Relaxed structures: Mg5Zn3O8

One point defect at a time was put into Mg5Zn3O8: O vacancy (site 2 of 4); O vacancy (site 4 of 4); Mg vacancy (site 2 of 3). The perfect cell has 32 atoms. Its lattice was held, and the atoms relaxed.

Mg5Zn3O8 (P2/m), relaxed in r2SCAN:
{"group": "P2/m", "cell": {"a": 5.182, "b": 2.994, "c": 9.9, "beta": 100.05}, "sites": [["Mg", "1b", 0, 0.5, 0], ["Mg", "2m", 0.2505, 0, 0.2507], ["Mg", "2n", 0.2508, 0.5, 0.7514], ["O", "2m", 0.121, 0, 0.8742], ["O", "2m", 0.376, 0, 0.629], ["O", "2n", 0.1237, 0.5, 0.3716], ["O", "2n", 0.3724, 0.5, 0.1274], ["Zn", "1c", 0, 0, 0.5], ["Zn", "1d", 0.5, 0, 0], ["Zn", "1h", 0.5, 0.5, 0.5]]}

Mg5Zn3O8 (P2/m), relaxed in PBEsol:
{"group": "P2/m", "cell": {"a": 5.19, "b": 2.999, "c": 9.901, "beta": 100.06}, "sites": [["Mg", "1b", 0, 0.5, 0], ["Mg", "2m", 0.2509, 0, 0.2511], ["Mg", "2n", 0.2507, 0.5, 0.7513], ["O", "2m", 0.1209, 0, 0.874], ["O", "2m", 0.3758, 0, 0.6286], ["O", "2n", 0.1239, 0.5, 0.372], ["O", "2n", 0.3726, 0.5, 0.1273], ["Zn", "1c", 0, 0, 0.5], ["Zn", "1d", 0.5, 0, 0], ["Zn", "1h", 0.5, 0.5, 0.5]]}

Mg5Zn3O8 (P2/m), relaxed in r2SCAN+D4:
{"group": "P2/m", "cell": {"a": 5.168, "b": 2.986, "c": 9.874, "beta": 100.05}, "sites": [["Mg", "1b", 0, 0.5, 0], ["Mg", "2m", 0.2505, 0, 0.2507], ["Mg", "2n", 0.2508, 0.5, 0.7515], ["O", "2m", 0.1209, 0, 0.8742], ["O", "2m", 0.376, 0, 0.6291], ["O", "2n", 0.1237, 0.5, 0.3715], ["O", "2n", 0.3723, 0.5, 0.1275], ["Zn", "1c", 0, 0, 0.5], ["Zn", "1d", 0.5, 0, 0], ["Zn", "1h", 0.5, 0.5, 0.5]]}

A neutral O vacancy (site 2 of 4) in Mg5Zn3O8 (P2/m), 32-atom cell, relaxed in r2SCAN:
31
Lattice="-5.1824 2.9938 0.0002 -5.1824 -2.9938 0.0002 3.4545 0 9.7479" pbc="T T T"
Mg -5.164 -1.497 0.008
O -3.459 1.497 1.22
O -3.469 -1.497 1.276
O -6.005 -0.013 1.264
O -0.823 0.013 1.264
Mg -4.279 0.045 2.418
Mg -1.763 1.497 2.393
Mg -4.279 2.949 2.418
Mg -1.727 -1.497 2.462
O -7.755 -0.026 3.609
O -2.572 0.026 3.609
O -5.163 1.497 3.613
Zn -3.879 -1.497 4.7
Zn -6.079 -0.001 4.873
Zn -0.896 0.001 4.873
Zn -3.457 1.497 4.907
O -1.662 -1.497 6.125
O -4.293 0.005 6.17
O 0.889 -0.005 6.169
O -1.727 1.497 6.161
Mg -2.569 -2.966 7.28
Mg -5.168 -1.497 7.334
Mg -2.569 -0.028 7.28
Mg -5.166 1.497 7.323
O -3.416 -1.497 8.526
O -6.051 0.001 8.544
O -0.869 -0.001 8.544
O -3.422 1.497 8.538
Zn -4.299 0.008 9.727
Zn 0.883 -0.008 9.727
Mg -1.721 1.497 9.737

A neutral O vacancy (site 2 of 4) in Mg5Zn3O8 (P2/m), 32-atom cell, relaxed in r2SCAN+D4:
31
Lattice="-5.1684 2.9857 0.0002 -5.1684 -2.9857 0.0002 3.4451 0 9.7218" pbc="T T T"
Mg -5.152 -1.493 0.008
O -3.451 1.493 1.217
O -3.461 -1.493 1.274
O -5.989 -0.013 1.262
O -0.821 0.013 1.261
Mg -4.269 0.044 2.412
Mg -1.759 1.493 2.388
Mg -4.269 2.942 2.412
Mg -1.722 -1.493 2.455
O -7.735 -0.024 3.6
O -2.567 0.024 3.599
O -5.148 1.493 3.603
Zn -3.845 -1.493 4.693
Zn -6.054 -0.009 4.856
Zn -0.886 0.009 4.856
Zn -3.447 1.493 4.895
O -1.665 -1.493 6.103
O -1.723 1.493 6.146
O -4.283 0.006 6.155
O 0.885 -0.006 6.155
Mg -2.563 -2.959 7.26
Mg -5.155 -1.493 7.315
Mg -2.563 -0.027 7.26
Mg -5.155 1.493 7.302
O -3.407 -1.493 8.503
O -6.037 0.001 8.52
O -0.869 -0.001 8.52
O -3.413 1.493 8.514
Zn -4.289 0.009 9.701
Zn 0.879 -0.009 9.701
Mg -1.717 1.493 9.712

A neutral O vacancy (site 4 of 4) in Mg5Zn3O8 (P2/m), 32-atom cell, relaxed in r2SCAN:
31
Lattice="-5.1824 2.9938 0.0002 -5.1824 -2.9938 0.0002 3.4545 0 9.7479" pbc="T T T"
Mg -5.195 1.497 0.024
Mg -5.054 -1.497 0.074
O -3.433 -1.497 1.249
O -6.006 -0.007 1.249
O -0.824 0.007 1.249
O -3.499 1.497 1.3
Mg -6.909 -1.497 2.427
Mg -9.474 0.009 2.439
Mg -4.292 -0.009 2.438
Mg -6.921 1.497 2.386
O -5.176 -1.497 3.641
O -7.767 0.001 3.64
O -2.585 -0.001 3.64
O -5.188 1.497 3.653
Zn -3.465 -1.497 4.876
Zn -6.052 0.008 4.857
Zn -0.87 -0.008 4.857
Zn -3.475 1.497 4.858
O -1.752 1.497 6.105
O -1.778 -1.497 6.165
O -4.347 -0.008 6.165
O 0.835 0.008 6.165
Mg -2.602 0.042 7.273
Mg -0.08 1.497 7.306
Mg -2.602 2.952 7.273
Mg -0.031 -1.497 7.357
O -6.132 0.008 8.514
O -0.95 -0.008 8.514
O -3.456 1.497 8.504
Zn -4.205 -0.193 9.634
Zn 0.977 0.193 9.634

A neutral O vacancy (site 4 of 4) in Mg5Zn3O8 (P2/m), 32-atom cell, relaxed in PBEsol:
31
Lattice="-5.1901 2.999 -0.0002 -5.1901 -2.999 -0.0002 3.4604 0 9.7488" pbc="T T T"
Mg -5.203 1.499 0.021
Mg -5.066 -1.499 0.07
O -3.434 -1.499 1.244
O -6.015 -0.008 1.249
O -0.825 0.008 1.249
O -3.504 1.499 1.3
Mg -6.918 -1.499 2.427
Mg -9.487 0.01 2.442
Mg -4.297 -0.01 2.443
Mg -6.929 1.499 2.388
O -5.182 -1.499 3.643
O -7.777 0.002 3.643
O -2.587 -0.002 3.643
O -5.195 1.499 3.655
Zn -3.469 -1.499 4.876
Zn -6.06 0.008 4.858
Zn -0.87 -0.008 4.859
Zn -3.478 1.499 4.858
O -1.754 1.499 6.1
O -1.78 -1.499 6.161
O -4.353 -0.008 6.16
O 0.837 0.008 6.161
Mg -2.608 0.04 7.271
Mg -0.076 1.499 7.307
Mg -2.608 2.959 7.271
Mg -0.029 -1.499 7.355
O -6.141 0.008 8.513
O -0.951 -0.008 8.513
O -3.463 1.499 8.506
Zn -4.215 -0.188 9.64
Zn 0.975 0.188 9.64

A neutral O vacancy (site 4 of 4) in Mg5Zn3O8 (P2/m), 32-atom cell, relaxed in r2SCAN+D4:
31
Lattice="-5.1684 2.9857 0.0002 -5.1684 -2.9857 0.0002 3.4451 0 9.7218" pbc="T T T"
Mg -5.181 1.493 0.024
Mg -5.042 -1.493 0.073
O -3.423 -1.493 1.245
O -5.99 -0.008 1.246
O -0.821 0.008 1.245
O -3.49 1.493 1.296
Mg -6.89 -1.493 2.42
Mg -9.449 0.009 2.432
Mg -4.28 -0.009 2.431
Mg -6.902 1.493 2.379
O -5.162 -1.493 3.63
O -7.746 0.001 3.629
O -2.578 -0.001 3.629
O -5.174 1.493 3.641
Zn -6.036 0.008 4.845
Zn -0.868 -0.008 4.844
Zn -3.465 1.493 4.845
Zn -3.456 -1.493 4.863
O -4.335 -0.008 6.15
O 0.833 0.008 6.15
O -1.747 1.493 6.09
O -1.773 -1.493 6.15
Mg -0.031 -1.493 7.338
Mg -2.596 0.041 7.255
Mg -0.079 1.493 7.287
Mg -2.596 2.945 7.255
O -6.116 0.008 8.492
O -0.947 -0.008 8.492
O -3.447 1.493 8.481
Zn -4.194 -0.192 9.608
Zn 0.975 0.192 9.607

A neutral Mg vacancy (site 2 of 3) in Mg5Zn3O8 (P2/m), 32-atom cell, spin-polarized, relaxed in r2SCAN:
{"group": "C2/m", "cell": {"a": 10.365, "b": 5.988, "c": 10.342, "beta": 109.51}, "sites": [["Mg", "2b", 0, 0.5, 0], ["Mg", "4i", 0.2461, 0, 0.7472], ["Mg", "4i", 0.2477, 0, 0.2406], ["Mg", "8j", 0.0024, 0.2451, 0.2428], ["O", "4i", 0.1172, 0.5, 0.8711], ["O", "4i", 0.1249, 0, 0.3668], ["O", "4i", 0.1273, 0.5, 0.3727], ["O", "4i", 0.1315, 0, 0.8718], ["O", "8j", 0.1221, 0.2505, 0.6259], ["O", "8j", 0.1368, 0.2625, 0.1293], ["Zn", "2c", 0, 0, 0.5], ["Zn", "2d", 0, 0.5, 0.5], ["Zn", "4e", 0.25, 0.25, 0], ["Zn", "4f", 0.25, 0.25, 0.5]]}

A neutral Mg vacancy (site 2 of 3) in Mg5Zn3O8 (P2/m), 32-atom cell, spin-polarized, relaxed in PBEsol:
{"group": "C2/m", "cell": {"a": 10.38, "b": 5.998, "c": 10.345, "beta": 109.55}, "sites": [["Mg", "2b", 0, 0.5, 0], ["Mg", "4i", 0.2465, 0, 0.24], ["Mg", "4i", 0.2465, 0, 0.7469], ["Mg", "8j", 0.0016, 0.2448, 0.2424], ["O", "4i", 0.1185, 0.5, 0.8713], ["O", "4i", 0.1249, 0, 0.3686], ["O", "4i", 0.1268, 0.5, 0.3737], ["O", "4i", 0.1305, 0, 0.8701], ["O", "8j", 0.1224, 0.251, 0.6252], ["O", "8j", 0.1352, 0.2625, 0.13], ["Zn", "2c", 0, 0, 0.5], ["Zn", "2d", 0, 0.5, 0.5], ["Zn", "4e", 0.25, 0.25, 0], ["Zn", "4f", 0.25, 0.25, 0.5]]}

A neutral Mg vacancy (site 2 of 3) in Mg5Zn3O8 (P2/m), 32-atom cell, spin-polarized, relaxed in r2SCAN+D4:
{"group": "C2/m", "cell": {"a": 10.337, "b": 5.971, "c": 10.314, "beta": 109.51}, "sites": [["Mg", "2b", 0, 0.5, 0], ["Mg", "4i", 0.246, 0, 0.7472], ["Mg", "4i", 0.2477, 0, 0.2407], ["Mg", "8j", 0.0025, 0.2451, 0.2428], ["O", "4i", 0.1172, 0.5, 0.8711], ["O", "4i", 0.125, 0, 0.3668], ["O", "4i", 0.1272, 0.5, 0.3725], ["O", "4i", 0.1313, 0, 0.872], ["O", "8j", 0.1221, 0.2505, 0.6261], ["O", "8j", 0.1366, 0.2624, 0.1292], ["Zn", "2c", 0, 0, 0.5], ["Zn", "2d", 0, 0.5, 0.5], ["Zn", "4e", 0.25, 0.25, 0], ["Zn", "4f", 0.25, 0.25, 0.5]]}
